Relaxed structures from a DFT study of B on O's site in Ga2O3 (C2/m)

They can include metastable forms and reference structures, such as a clean host or a free molecule. Learned potentials proposed many of the starting structures, and made any amorphous part.

A periodic cell (BGa32O47, charge -3), relaxed in r2SCAN:
80
Lattice="7.5168 1.5199 -5.6385 -6.1282 7.5993 -0.0024 4.7396 7.5993 5.6432" pbc="T T T"
O 3.403 6.054 -5.31
Ga 5.344 6.021 -4.657
Ga 5.313 3.026 -4.592
O 7.224 2.999 -4.321
O 1.1 7.646 -4.31
Ga 8.252 4.487 -3.971
Ga 2.13 6.166 -3.935
Ga 2.253 9.127 -3.903
O 5.098 7.521 -3.59
O 4.948 1.515 -3.445
O 4.97 4.54 -3.445
O 2.541 3.039 -2.221
O 2.636 6.007 -2.184
O 8.678 7.624 -2.226
B 3.209 9.141 -2.172
O 2.56 12.283 -2.21
Ga 5.44 4.639 -1.666
Ga -0.652 6.1 -1.688
Ga 5.105 7.786 -1.735
Ga -0.617 9.152 -1.702
Ga 5.094 10.432 -1.74
Ga 5.392 13.589 -1.654
O 0.31 4.562 -1.376
O 6.313 6.22 -1.409
O 0.344 7.608 -1.415
O 6.402 9.114 -1.362
O 0.313 10.703 -1.402
O 6.291 12.02 -1.397
Ga 2.236 1.491 -1.114
Ga 8.234 6.137 -1.059
Ga 2.309 7.676 -1.056
Ga 8.259 9.12 -1.051
Ga 2.284 10.612 -1.084
Ga 2.218 4.551 -1.03
O -2.029 6.037 -0.46
O -2.005 9.108 -0.473
O 4.105 4.534 -0.352
O 4.061 13.723 -0.354
O 10.177 9.125 -0.345
O 4.187 7.526 -0.081
O 4.18 10.736 -0.094
O -4.064 7.576 0.202
O 2.055 3.007 0.329
O 2.024 12.205 0.329
O 2.035 6.061 0.362
O 8.136 7.615 0.352
O 8.133 10.646 0.384
O 2.018 9.119 0.53
Ga -2.21 7.572 0.961
Ga -2.161 10.654 0.975
Ga 3.933 15.213 1.021
Ga 3.908 6.082 1.129
Ga 3.869 9.141 1.144
Ga 3.925 12.197 1.075
O -0.253 4.486 1.303
O -0.294 7.555 1.288
O -0.267 10.651 1.322
O 5.837 6.028 1.425
O 5.842 12.253 1.444
O 5.795 9.152 1.462
Ga 0.673 6.039 1.647
Ga 6.755 7.601 1.598
Ga 0.621 9.09 1.712
Ga 6.774 10.689 1.654
Ga 0.74 12.132 1.653
O -2.361 9.147 2.039
O 3.556 4.537 2.202
O 3.549 13.71 2.202
O 3.545 7.594 2.324
O 3.516 10.695 2.305
O 1.113 12.096 3.444
O 1.143 15.166 3.354
O 1.13 9.117 3.467
Ga 4.04 10.635 4.036
Ga 4.056 7.567 4.065
O 5.042 9.111 4.283
O -1.113 13.609 4.261
Ga 0.811 13.657 4.541
Ga 0.682 10.599 4.606
O 2.671 10.613 5.29

A periodic cell (BGa32O47, charge -1), relaxed in r2SCAN:
80
Lattice="7.5168 1.5199 -5.6385 -6.1282 7.5993 -0.0024 4.7396 7.5993 5.6432" pbc="T T T"
O 3.426 6.088 -5.331
Ga 5.262 3.031 -4.589
Ga 5.337 6.027 -4.647
O 7.136 3.092 -4.443
O 1.068 7.599 -4.359
Ga 2.048 9.157 -4.078
Ga 2.126 6.132 -3.986
Ga 8.22 4.498 -3.941
O 4.905 4.549 -3.456
O 5.011 7.473 -3.462
O 4.95 1.519 -3.399
O 4.527 10.092 -3.04
B 3.109 9.458 -2.469
O 2.586 3.041 -2.156
O 2.601 6.064 -2.213
O 8.7 7.636 -2.207
O 2.615 12.355 -2.219
Ga 5.425 4.59 -1.707
Ga 5.4 7.6 -1.67
Ga -0.6 6.135 -1.642
Ga -0.666 9.133 -1.627
Ga 5.448 10.584 -1.494
O 0.319 4.564 -1.355
O 6.417 6.092 -1.375
O 0.419 7.661 -1.401
O 0.269 10.683 -1.352
O 6.405 12.136 -1.418
Ga 2.465 7.815 -1.315
O 6.456 9.071 -1.313
Ga 2.22 1.491 -1.058
Ga 2.26 10.714 -1.121
Ga 2.203 4.609 -1.025
Ga 8.319 6.137 -1.025
Ga 8.347 9.127 -1.047
O 4.103 4.579 -0.387
O -1.992 6.069 -0.393
O -1.997 9.105 -0.252
O 10.2 9.121 -0.344
O 4.091 13.69 -0.329
O 4.178 7.56 -0.247
O 4.202 10.704 -0.157
O -4.081 7.56 0.205
O 2.034 12.161 0.348
O 2.081 2.96 0.408
O 2.049 5.99 0.407
O 8.167 7.597 0.368
O 2.061 9.127 0.403
O 8.138 10.639 0.368
Ga -2.174 10.742 0.897
Ga 3.89 6.11 1.076
Ga -2.268 7.498 1.06
Ga 3.898 9.146 1.106
Ga 3.938 12.176 1.103
Ga 3.913 15.197 1.069
O -0.287 4.509 1.346
O 5.823 6.055 1.382
O -0.351 7.574 1.408
O 5.828 9.136 1.428
O -0.349 10.574 1.416
O 5.869 12.197 1.427
Ga 6.8 7.593 1.638
Ga 0.719 9.061 1.645
Ga 0.678 12.119 1.625
Ga 0.687 6.04 1.661
Ga 6.829 10.656 1.714
O 3.608 4.519 2.19
O 3.591 13.693 2.244
O 3.542 7.611 2.252
O 3.541 10.67 2.278
O 1.141 9.12 3.436
O 1.152 12.145 3.397
O 1.221 15.202 3.379
Ga 4.041 7.595 4.01
Ga 4.053 10.645 4.022
Ga -2.126 12.145 3.981
O 5.056 9.115 4.231
O -1.095 13.66 4.216
Ga 0.839 13.677 4.526
Ga 0.802 10.648 4.569
O 2.665 10.646 5.256

A periodic cell (BGa32O47, charge +1), relaxed in r2SCAN:
80
Lattice="7.5168 1.5199 -5.6385 -6.1282 7.5993 -0.0024 4.7396 7.5993 5.6432" pbc="T T T"
O 3.381 6.104 -5.302
Ga 5.186 3.036 -4.571
Ga 5.218 6.078 -4.604
O 7.033 3.115 -4.539
O 1.138 7.756 -4.165
Ga 2.118 9.362 -4.015
Ga 2.101 6.197 -3.943
O 4.895 1.505 -3.402
O 4.863 4.57 -3.419
O 4.838 7.601 -3.416
O 4.661 10.599 -3.163
B 3.135 10.609 -2.7
O 2.698 12.085 -2.551
O 2.625 3.015 -2.208
O 8.719 7.522 -2.201
O 2.542 6.12 -2.145
Ga 5.43 4.513 -1.674
Ga 5.415 7.527 -1.667
Ga -0.682 6.061 -1.647
Ga -0.738 9.106 -1.637
Ga 5.507 10.579 -1.458
O 6.469 6.019 -1.431
O 6.452 9.025 -1.38
O 0.305 10.596 -1.386
O 6.451 12.131 -1.382
O 0.304 4.53 -1.338
O 0.319 7.61 -1.334
Ga 2.209 1.481 -1.097
Ga 2.225 4.517 -1.079
Ga 8.369 6.014 -1.043
Ga 8.351 9.047 -1.036
Ga 2.229 10.455 -0.864
Ga 2.152 7.436 -0.819
O 4.096 4.562 -0.352
O -2.038 6.069 -0.368
O 4.064 7.607 -0.363
O 10.192 9.066 -0.352
O 4.107 13.612 -0.357
O -2.032 9.112 -0.252
O 4.272 10.623 -0.097
O -4.097 7.583 0.234
O 2.031 3.019 0.297
O 8.199 7.532 0.344
O 8.126 10.61 0.343
O 2.052 12.082 0.29
O 2.014 6.006 0.442
O 2.025 9.009 0.425
Ga -2.286 7.539 1.018
Ga -2.25 10.651 1.038
Ga 3.954 6.05 1.088
Ga 3.982 12.149 1.11
Ga 3.961 15.218 1.067
Ga 3.987 9.107 1.164
O 5.862 6.067 1.327
Ga 0.541 3.07 1.411
O -0.412 4.61 1.361
O -0.389 7.587 1.436
O 5.886 9.102 1.408
O -0.335 10.594 1.384
O 5.885 12.228 1.464
Ga 6.879 7.579 1.649
Ga 0.693 12.126 1.622
Ga 0.635 6.064 1.708
Ga 0.647 9.081 1.717
Ga 6.83 10.665 1.684
O 3.607 4.53 2.21
O 3.586 7.563 2.224
O 3.613 13.687 2.214
O 3.506 10.64 2.265
O 1.151 12.15 3.395
O 1.238 15.174 3.401
O 1.169 9.068 3.456
Ga 4.034 7.583 4.015
Ga 4.001 10.623 4.021
Ga -2.074 12.127 3.984
O 5.046 9.111 4.183
O -1.104 13.657 4.271
Ga 0.818 10.635 4.571
Ga 0.809 13.672 4.554
O 2.629 10.681 5.268

A periodic cell (BGa32O47, charge +3), relaxed in r2SCAN:
80
Lattice="7.5168 1.5199 -5.6385 -6.1282 7.5993 -0.0024 4.7396 7.5993 5.6432" pbc="T T T"
O 3.412 6.096 -5.304
Ga 5.365 3.037 -4.594
Ga 5.291 6.026 -4.622
O 1.035 7.644 -4.382
O 7.271 2.94 -4.173
Ga 1.963 6.105 -4.142
Ga 8.187 4.502 -3.914
Ga 2.201 9.022 -3.809
O 4.878 1.555 -3.45
O 4.953 4.556 -3.425
O 4.794 7.564 -3.3
B 3.488 7.647 -2.504
O 2.676 6.425 -2.406
O 2.561 3.049 -2.187
O 8.698 7.622 -2.196
O 2.579 12.136 -2.148
Ga 5.41 4.563 -1.658
Ga -0.772 6.097 -1.653
Ga -0.784 9.169 -1.698
Ga 5.725 7.623 -1.595
Ga 5.385 10.657 -1.625
Ga 5.422 13.67 -1.618
O 0.346 4.641 -1.375
O 0.243 7.645 -1.434
O 6.508 9.206 -1.406
O 0.304 10.632 -1.374
O 6.416 12.153 -1.35
O 6.482 6.034 -1.346
O 3.902 7.881 -1.089
Ga 2.171 1.494 -1.031
Ga 2.194 4.457 -0.957
Ga 8.392 6.112 -1.019
Ga 8.396 9.18 -1.029
Ga 2.123 10.806 -0.859
Ga 1.937 7.565 -0.752
O 4.053 4.631 -0.357
O 10.232 9.152 -0.379
O -2.03 6.071 -0.277
O -2.053 9.152 -0.341
O 4.022 10.622 -0.336
O 4.091 13.671 -0.321
O -4.094 7.59 0.326
O 8.153 7.624 0.344
O 1.996 9.144 0.329
O 8.194 10.679 0.347
O 2.006 3.026 0.392
O 2.047 6.068 0.368
O 2.017 12.212 0.432
Ga -2.232 7.626 0.989
Ga 3.919 9.261 1.136
Ga -2.243 10.586 1.092
Ga 3.91 12.225 1.111
Ga 3.896 15.245 1.053
Ga 3.916 5.962 1.185
O 5.799 6.119 1.312
O -0.309 7.573 1.346
O 5.825 9.138 1.296
O -0.324 4.533 1.426
O -0.332 10.668 1.373
O 5.808 12.137 1.425
Ga 0.666 6.043 1.702
Ga 6.834 7.625 1.674
Ga 0.619 9.136 1.703
Ga 6.876 10.643 1.661
Ga 0.652 12.198 1.713
O 3.588 7.625 2.074
O -2.591 9.063 2.232
O 3.534 13.729 2.228
O 3.496 4.493 2.253
O 3.53 10.714 2.255
O 1.235 9.153 3.412
O 1.194 15.206 3.43
O 1.175 12.189 3.456
Ga 4.027 7.624 3.938
Ga 4.075 10.692 4.015
O -1.112 13.692 4.147
O 5.028 9.139 4.212
Ga 0.827 10.649 4.588
Ga 0.779 13.702 4.604
O 2.737 10.655 5.304

A periodic cell (BGa32O47, charge -2, atomic moments summing to 0.6 μB), relaxed in r2SCAN:
80
Lattice="7.5168 1.5199 -5.6385 -6.1282 7.5993 -0.0024 4.7396 7.5993 5.6432" pbc="T T T"
O 3.42 6.075 -5.295
Ga 5.306 3.025 -4.589
Ga 5.331 6.045 -4.635
O 7.203 3.03 -4.355
O 1.079 7.607 -4.343
Ga 8.222 4.517 -3.988
Ga 2.173 9.119 -3.992
Ga 2.114 6.139 -3.941
O 5.036 7.567 -3.53
O 4.947 1.51 -3.437
O 4.953 4.55 -3.448
O 2.571 3.018 -2.209
O 2.636 5.97 -2.193
O 8.665 7.635 -2.221
B 2.969 9.111 -2.213
O 2.563 12.294 -2.231
Ga 5.42 4.593 -1.668
Ga -0.665 6.084 -1.686
Ga 5.222 7.677 -1.697
Ga -0.639 9.126 -1.68
Ga 5.31 10.597 -1.675
O 0.31 4.553 -1.379
O 6.343 6.157 -1.408
O 0.332 7.591 -1.403
O 6.372 9.113 -1.377
O 0.3 10.676 -1.398
O 6.371 12.127 -1.385
Ga 2.233 1.488 -1.095
Ga 8.259 6.128 -1.06
Ga 2.305 7.599 -1.056
Ga 2.275 10.66 -1.125
Ga 2.219 4.527 -1.02
Ga 8.271 9.121 -1.048
O -2.018 6.055 -0.415
O -2.001 9.109 -0.403
O 4.069 13.72 -0.364
O 4.106 4.518 -0.34
O 10.187 9.124 -0.345
O 4.202 10.726 -0.181
O 4.198 7.515 -0.138
O -4.063 7.59 0.207
O 2.05 3.011 0.347
O 8.133 7.613 0.336
O 2.036 12.18 0.318
O 2.046 6.051 0.359
O 8.137 10.64 0.372
O 2.052 9.089 0.507
Ga -2.206 7.592 0.988
Ga -2.173 10.646 1.011
Ga 3.925 15.202 1.025
Ga 3.933 6.079 1.116
Ga 3.885 9.126 1.117
Ga 3.943 12.18 1.052
O -0.278 4.527 1.324
O -0.302 7.581 1.339
O 5.855 6.032 1.42
O 5.811 9.136 1.425
O -0.278 10.633 1.367
O 5.851 12.215 1.424
Ga 0.688 6.063 1.641
Ga 6.787 7.596 1.624
Ga 0.678 9.095 1.699
Ga 6.799 10.665 1.672
Ga 0.744 12.126 1.652
O -2.474 9.134 2.14
O 3.566 4.546 2.209
O 3.554 13.687 2.195
O 3.551 7.587 2.293
O 3.537 10.676 2.262
O 1.165 12.124 3.439
O 1.197 15.18 3.367
O 1.128 9.118 3.475
Ga 4.041 7.594 4.042
Ga 4.038 10.639 4.009
Ga -2.108 12.147 3.986
O -1.087 13.662 4.248
O 5.046 9.119 4.257
Ga 0.831 13.673 4.549
Ga 0.756 10.63 4.615
O 2.682 10.631 5.285

A periodic cell (BGa32O47, atomic moments summing to 0.7 μB), relaxed in r2SCAN:
80
Lattice="7.5168 1.5199 -5.6385 -6.1282 7.5993 -0.0024 4.7396 7.5993 5.6432" pbc="T T T"
O 3.429 6.081 -5.332
Ga 5.281 3.029 -4.594
Ga 5.334 6.029 -4.641
O 7.167 3.07 -4.392
O 1.055 7.578 -4.381
Ga 2.045 9.108 -4.102
Ga 8.219 4.522 -3.958
Ga 2.121 6.124 -4.001
O 4.924 4.546 -3.452
O 4.948 1.518 -3.409
O 4.981 7.474 -3.448
O 4.463 10.036 -2.965
B 3.114 9.446 -2.485
O 2.602 3.052 -2.163
O 2.573 6.127 -2.218
O 8.718 7.611 -2.228
O 2.59 12.242 -2.208
Ga 5.458 4.577 -1.712
Ga 5.445 7.583 -1.672
Ga -0.625 6.121 -1.648
Ga -0.704 9.136 -1.635
Ga 5.456 10.576 -1.46
O 0.327 4.572 -1.357
O 6.447 6.077 -1.376
O 0.371 7.662 -1.385
O 6.405 12.128 -1.443
O 6.477 9.069 -1.32
O 0.286 10.655 -1.347
Ga 2.219 1.501 -1.061
Ga 2.21 4.625 -1.064
Ga 2.328 7.741 -1.127
Ga 8.369 9.11 -1.057
Ga 8.35 6.1 -1.047
Ga 2.25 10.667 -1.021
O 4.104 4.619 -0.41
O -1.998 6.068 -0.382
O 10.216 9.119 -0.351
O 4.093 13.666 -0.35
O 4.153 7.615 -0.308
O -2.012 9.124 -0.238
O 4.173 10.691 -0.157
O -4.082 7.566 0.203
O 2.08 2.997 0.398
O 2.045 6.098 0.351
O 8.18 7.587 0.35
O 2.041 9.118 0.422
O 8.154 10.639 0.359
O 2.037 12.148 0.362
Ga -2.169 10.785 0.866
Ga 3.907 6.134 1.061
Ga -2.285 7.494 1.06
Ga 3.919 9.161 1.131
Ga 3.946 12.177 1.111
Ga 3.905 15.193 1.058
O -0.277 4.534 1.349
O 5.826 6.075 1.363
O -0.376 7.593 1.425
O 5.843 9.139 1.418
O -0.358 10.603 1.411
O 5.875 12.184 1.417
Ga 0.689 6.072 1.644
Ga 6.824 7.601 1.634
Ga 0.679 12.14 1.636
Ga 0.683 9.086 1.673
Ga 6.854 10.654 1.705
O 3.58 4.547 2.169
O 3.56 7.618 2.236
O 3.586 13.692 2.237
O 3.549 10.672 2.283
O 1.161 9.117 3.439
O 1.162 12.142 3.402
O 1.234 15.208 3.38
Ga 4.053 7.594 4.001
Ga 4.062 10.648 4.028
Ga -2.118 12.145 3.961
O 5.061 9.117 4.243
O -1.085 13.657 4.2
Ga 0.842 13.676 4.521
Ga 0.81 10.64 4.577
O 2.685 10.642 5.271

A periodic cell (BGa32O47, charge +2, atomic moments summing to 0.7 μB), relaxed in r2SCAN:
80
Lattice="7.5168 1.5199 -5.6385 -6.1282 7.5993 -0.0024 4.7396 7.5993 5.6432" pbc="T T T"
O 3.429 6.117 -5.269
Ga 5.317 6.032 -4.658
Ga 5.313 3.042 -4.603
O 7.185 2.983 -4.155
O 1.061 7.664 -4.159
Ga 8.178 4.508 -3.952
Ga 2.069 6.137 -3.975
B 3.919 9.133 -3.773
O 4.892 1.531 -3.45
O 4.904 4.606 -3.444
O 4.775 7.904 -3.437
Ga 1.869 9.119 -3.269
O 2.582 3.031 -2.182
O 2.509 6.12 -2.178
O 2.546 12.159 -2.174
O 8.741 7.59 -2.145
Ga -0.649 6.006 -1.758
Ga 5.389 4.614 -1.679
Ga 5.401 7.651 -1.651
Ga -0.686 9.18 -1.735
Ga 5.408 10.611 -1.66
Ga 5.399 13.663 -1.652
O 0.313 4.506 -1.375
O 6.387 6.136 -1.422
O 6.44 9.129 -1.366
O 6.394 12.125 -1.428
O 0.263 10.7 -1.346
O 0.163 7.592 -1.249
Ga 2.204 4.554 -1.055
Ga 2.178 1.535 -1.023
Ga 8.307 6.098 -1.009
Ga 8.34 9.121 -1.007
Ga 2.112 7.558 -0.926
Ga 2.137 10.731 -0.92
O -1.96 5.975 -0.399
O 4.043 7.65 -0.379
O -1.971 9.199 -0.376
O 4.05 10.605 -0.388
O 4.078 4.581 -0.344
O 10.212 9.117 -0.333
O 4.086 13.658 -0.334
O 2.01 9.139 0.334
O 2.03 3.006 0.388
O 2.032 6.063 0.378
O -3.819 7.599 0.439
O 8.148 7.591 0.38
O 8.158 10.663 0.362
O 1.992 12.169 0.394
Ga -1.744 7.576 0.568
Ga -2.226 10.666 1.009
Ga 3.938 12.169 1.045
Ga 3.927 15.21 1.029
Ga 3.925 6.079 1.07
Ga 3.952 9.113 1.05
O -0.322 4.563 1.426
O 5.82 6.09 1.392
O 5.845 9.128 1.407
O -0.346 10.595 1.432
O 5.846 12.184 1.373
O -0.176 7.582 1.482
Ga 0.775 6.011 1.742
Ga 6.837 7.604 1.711
Ga 0.771 9.151 1.73
Ga 6.838 10.66 1.683
Ga 0.645 12.152 1.701
O 3.54 4.531 2.21
O 3.559 7.599 2.213
O -2.742 8.84 2.199
O 3.562 10.636 2.186
O 3.531 13.676 2.177
O 1.227 9.122 3.481
O 1.158 12.14 3.46
O 1.155 15.187 3.509
Ga 4.032 7.579 4.005
Ga 4.03 10.598 3.963
O 5.028 9.094 4.319
O -1.11 13.655 4.312
Ga 0.791 10.62 4.613
Ga 0.788 13.647 4.613
O 2.713 10.632 5.293

A periodic cell (BGa32O47, charge +5), relaxed in r2SCAN:
80
Lattice="7.5168 1.5199 -5.6385 -6.1282 7.5993 -0.0024 4.7396 7.5993 5.6432" pbc="T T T"
Ga 1.601 9.295 -5.095
O 3.364 6.21 -4.826
Ga 5.206 3.143 -4.543
O 7.102 3.162 -4.172
O 0.91 7.864 -4.17
Ga 1.636 6.238 -4.081
Ga 8.354 4.474 -3.84
O 4.801 1.672 -3.376
B 3.877 6.236 -3.444
O 4.86 7.393 -3.361
O 4.798 4.964 -3.345
O 2.771 6.256 -2.475
O 2.504 3.07 -2.193
O 8.853 7.68 -2.141
O 2.637 12.158 -2.076
Ga -0.641 9.15 -1.677
Ga 5.481 4.631 -1.589
Ga -0.665 6.11 -1.639
Ga 5.519 7.629 -1.595
Ga 5.397 10.694 -1.624
Ga 5.383 13.724 -1.615
O 0.406 7.618 -1.46
O 6.432 9.177 -1.386
O 0.337 10.692 -1.438
O 0.278 4.547 -1.315
O 6.508 6.123 -1.307
O 6.398 12.21 -1.297
Ga 2.327 1.513 -1.102
Ga 8.404 6.162 -1.008
Ga 8.312 9.176 -1.014
Ga 2.163 4.426 -0.912
Ga 2.198 7.494 -0.919
Ga 2.113 10.838 -0.797
O 4.088 4.572 -0.359
O 4.057 7.656 -0.45
O 4.022 10.62 -0.354
O -2 6.102 -0.302
O -1.959 9.106 -0.339
O 10.259 9.234 -0.295
O 4.092 13.721 -0.26
O 1.978 9.132 0.215
O 2.043 6.02 0.281
O -4.083 7.609 0.286
O 2.069 2.96 0.393
O 8.133 7.69 0.356
O 8.133 10.746 0.376
O 1.991 12.233 0.501
Ga -1.759 4.58 0.82
Ga 3.954 6.027 1.021
Ga -2.211 7.634 1.05
Ga 3.92 9.162 0.987
Ga -2.175 10.608 1.095
Ga 3.837 12.187 1.142
Ga 3.768 15.307 1.141
O 5.8 6.12 1.442
O -0.287 7.544 1.401
O 5.792 9.164 1.399
O -0.28 10.647 1.404
O 5.707 12.178 1.448
O -0.082 4.549 1.512
Ga 0.84 6.118 1.746
Ga 6.794 7.651 1.657
Ga 0.688 9.104 1.652
Ga 6.775 10.7 1.67
Ga 0.634 12.196 1.789
O 3.429 7.598 2.04
O 3.562 4.559 2.23
O -2.595 9.076 2.238
O 3.509 10.606 2.243
O 3.556 13.743 2.268
O 1.216 9.127 3.426
O 1.242 15.215 3.392
O 1.082 12.203 3.592
Ga 3.801 7.579 3.787
Ga 4.07 10.571 3.986
O 4.978 8.972 4.402
O -1.182 13.797 4.402
Ga 0.784 10.599 4.566
Ga 0.819 13.783 4.574
O 2.692 10.702 5.314

A periodic cell (BGa32O47, charge +4, atomic moments summing to 0.6 μB), relaxed in r2SCAN:
80
Lattice="7.5168 1.5199 -5.6385 -6.1282 7.5993 -0.0024 4.7396 7.5993 5.6432" pbc="T T T"
O 3.42 6.171 -5.264
Ga 1.499 9.162 -5.046
Ga 5.323 6.074 -4.621
Ga 5.201 3.141 -4.504
O 7.094 3.068 -4.142
O 0.992 7.662 -4.105
Ga 8.189 4.522 -3.919
Ga 2.072 6.173 -3.949
B 4.206 9.148 -3.831
O 4.805 1.539 -3.466
O 4.846 4.683 -3.383
O 4.69 7.927 -3.364
O 4.725 10.37 -3.374
O 2.563 3.042 -2.183
O 2.439 6.11 -2.151
O 2.592 12.172 -2.164
O 8.857 7.624 -2.074
Ga -0.639 5.901 -1.771
Ga -0.622 9.224 -1.833
Ga 5.423 4.635 -1.64
Ga 5.435 7.664 -1.63
Ga 5.435 10.635 -1.624
Ga 5.403 13.688 -1.595
O 6.428 6.153 -1.4
O 0.306 10.704 -1.387
O 6.413 12.153 -1.402
O 0.294 4.423 -1.321
O 6.454 9.148 -1.336
O 0.088 7.574 -1.205
Ga 2.236 1.572 -1.058
Ga 2.197 4.537 -1.027
Ga 8.339 6.094 -0.989
Ga 2.153 7.526 -0.902
Ga 8.317 9.127 -0.941
Ga 2.161 10.748 -0.93
O -1.979 6.018 -0.366
O 4.081 7.616 -0.371
O -1.965 9.175 -0.392
O 4.101 4.553 -0.321
O 4.081 10.615 -0.349
O 4.086 13.65 -0.285
O 10.353 9.119 -0.246
Ga -1.264 7.605 0.269
O 2.006 9.134 0.281
O 2.042 2.975 0.401
O 2.027 6.023 0.378
O 8.142 7.607 0.4
O 8.131 10.661 0.381
O 1.997 12.155 0.403
O -4.11 7.638 0.666
Ga 3.956 6.035 1.019
Ga 3.973 9.123 0.988
Ga -2.214 10.649 1.049
Ga 3.928 12.134 1.08
Ga 3.849 15.151 1.095
O 5.829 12.214 1.409
O -0.314 4.596 1.481
O 5.824 6.089 1.456
O 5.833 9.111 1.471
O -0.329 10.542 1.451
O -0.106 7.582 1.622
Ga 6.843 7.601 1.749
Ga 6.79 10.675 1.693
Ga 0.633 12.124 1.681
Ga 0.852 5.992 1.82
Ga 0.878 9.16 1.789
O 3.452 7.588 2.079
O 3.582 4.543 2.248
O 3.575 10.574 2.237
O 3.467 13.635 2.214
O 1.149 12.119 3.447
O 1.323 9.103 3.549
O 1.16 15.181 3.571
Ga 3.826 7.545 3.803
Ga 4.007 10.511 4.03
O 4.988 8.931 4.47
O -1.154 13.775 4.451
Ga 0.796 10.63 4.634
Ga 0.82 13.596 4.558
O 2.682 10.664 5.344

A periodic cell (BGa32O47, charge -3), relaxed in r2SCAN:
80
Lattice="7.5168 1.5199 -5.6385 -6.1282 7.5993 -0.0024 4.7396 7.5993 5.6432" pbc="T T T"
O 3.428 5.903 -5.213
Ga 5.301 3.042 -4.592
Ga 5.318 6.06 -4.597
O 7.142 3.059 -4.177
O 0.992 7.549 -4.186
Ga 8.26 4.497 -4
Ga 2.076 6.089 -3.985
Ga 2.108 9.1 -3.995
O 4.951 1.525 -3.454
O 4.92 4.543 -3.414
O 5.041 7.489 -3.349
O 2.57 3.024 -2.196
O 2.543 6.082 -2.199
O 8.686 7.597 -2.247
O 2.614 12.144 -2.212
O 2.479 9.107 -2.142
Ga 5.435 4.565 -1.667
Ga -0.692 6.054 -1.7
Ga -0.657 9.154 -1.701
Ga 5.442 7.568 -1.6
Ga 5.451 10.644 -1.611
O 0.334 4.536 -1.446
O 0.267 7.592 -1.383
O 0.342 10.682 -1.39
O 6.462 6.059 -1.336
O 6.426 9.105 -1.348
O 6.417 12.175 -1.309
Ga 8.356 6.066 -1.084
Ga 8.352 9.113 -1.069
Ga 2.253 1.448 -1.045
Ga 2.214 4.549 -1.046
Ga 2.174 7.592 -1.036
Ga 2.207 10.64 -1.043
O 4.107 4.658 -0.372
O -1.892 5.818 -0.376
O 10.213 9.107 -0.365
O -1.875 9.38 -0.392
O 4.083 13.651 -0.377
O 4.082 7.617 -0.332
O 4.085 10.628 -0.339
B -4.064 7.611 0.296
O 8.173 7.596 0.286
O 2.035 12.17 0.348
O 2.064 3.216 0.386
O 2.003 6.13 0.351
O 2.003 9.121 0.399
O 8.147 10.59 0.369
Ga -2.176 10.659 1
Ga 3.921 12.156 1.028
Ga 3.904 6.097 1.057
Ga -2.296 7.6 1.134
Ga 3.881 9.123 1.086
Ga 3.892 15.192 1.057
O 5.828 6.104 1.342
O 5.801 9.136 1.338
O -0.278 4.496 1.408
O -0.345 7.603 1.392
O -0.261 10.712 1.405
O 5.813 12.141 1.399
Ga 0.638 6.061 1.623
Ga 6.833 7.625 1.592
Ga 0.635 9.137 1.667
Ga 6.828 10.632 1.693
Ga 0.734 12.217 1.696
O 3.563 4.569 2.17
O 3.533 7.604 2.211
O 3.492 10.671 2.19
O 3.531 13.644 2.178
O -2.452 9.239 2.276
O 1.393 15.209 3.232
O 1.124 9.134 3.444
O 1.152 12.183 3.473
Ga -2.118 12.135 3.935
Ga 4.066 7.603 3.998
Ga 3.997 10.665 3.964
O 4.982 9.163 4.11
O -1.153 13.642 4.138
Ga 0.803 10.661 4.635
Ga 0.854 13.764 4.608
O 2.692 10.576 5.284

A periodic cell (BGa32O47, charge -1, atomic moments summing to 1.4 μB), relaxed in r2SCAN:
80
Lattice="7.5168 1.5199 -5.6385 -6.1282 7.5993 -0.0024 4.7396 7.5993 5.6432" pbc="T T T"
O 3.426 6.042 -5.286
Ga 5.264 3.051 -4.586
Ga 5.32 6.07 -4.605
O 7.095 3.082 -4.118
O 0.966 7.549 -4.122
Ga 8.237 4.512 -3.991
Ga 2.102 6.112 -3.983
Ga 1.988 9.116 -3.896
O 4.914 1.521 -3.438
O 4.875 4.578 -3.43
O 5.013 7.572 -3.432
O 2.581 3.039 -2.219
O 2.567 6.089 -2.198
O 8.703 7.595 -2.23
O 2.601 12.148 -2.214
O 2.492 9.121 -2.111
Ga 5.42 4.567 -1.682
Ga -0.663 6.068 -1.712
Ga 5.429 7.591 -1.658
Ga -0.655 9.134 -1.696
Ga 5.428 10.632 -1.66
O 0.329 4.548 -1.409
O 6.439 6.073 -1.385
O 6.428 9.112 -1.364
O 6.417 12.156 -1.357
O 0.289 7.594 -1.339
O 0.3 10.669 -1.343
Ga 2.271 1.495 -1.104
Ga 8.347 6.07 -1.08
Ga 8.345 9.115 -1.071
Ga 2.223 4.559 -1.05
Ga 2.198 7.594 -1.018
Ga 2.202 10.652 -1.024
O 4.101 4.585 -0.36
O -1.944 5.989 -0.382
O -1.949 9.205 -0.38
O 4.091 13.676 -0.366
O 4.101 7.604 -0.34
O 10.223 9.116 -0.349
O 4.099 10.641 -0.344
O 8.161 7.599 0.301
O 8.147 10.626 0.346
O 2.041 12.164 0.34
O 2.05 3.081 0.351
O 2.035 6.087 0.355
B -4.172 7.601 0.375
O 2.034 9.122 0.401
Ga -2.172 7.597 1.007
Ga -2.192 10.645 1.022
Ga 3.932 12.161 1.035
Ga 3.921 6.084 1.054
Ga 3.908 9.124 1.067
Ga 3.875 15.186 1.051
O 5.834 6.081 1.346
O -0.282 4.522 1.374
O -0.291 7.596 1.389
O 5.818 9.139 1.362
O -0.286 10.665 1.4
O 5.835 12.177 1.381
Ga 0.685 6.058 1.643
Ga 6.816 7.613 1.592
Ga 0.682 9.129 1.672
Ga 6.821 10.654 1.662
Ga 0.722 12.177 1.657
O 3.564 4.562 2.192
O 3.583 7.599 2.22
O -2.5 9.145 2.205
O 3.556 10.655 2.205
O 3.501 13.647 2.193
O 1.276 15.199 3.303
O 1.168 9.128 3.441
O 1.177 12.158 3.432
Ga 4.067 7.6 4.004
Ga 4.028 10.65 3.98
Ga -2.095 12.15 3.961
O 5.036 9.142 4.232
O -1.091 13.658 4.224
Ga 0.883 13.708 4.546
Ga 0.804 10.648 4.602
O 2.698 10.623 5.286
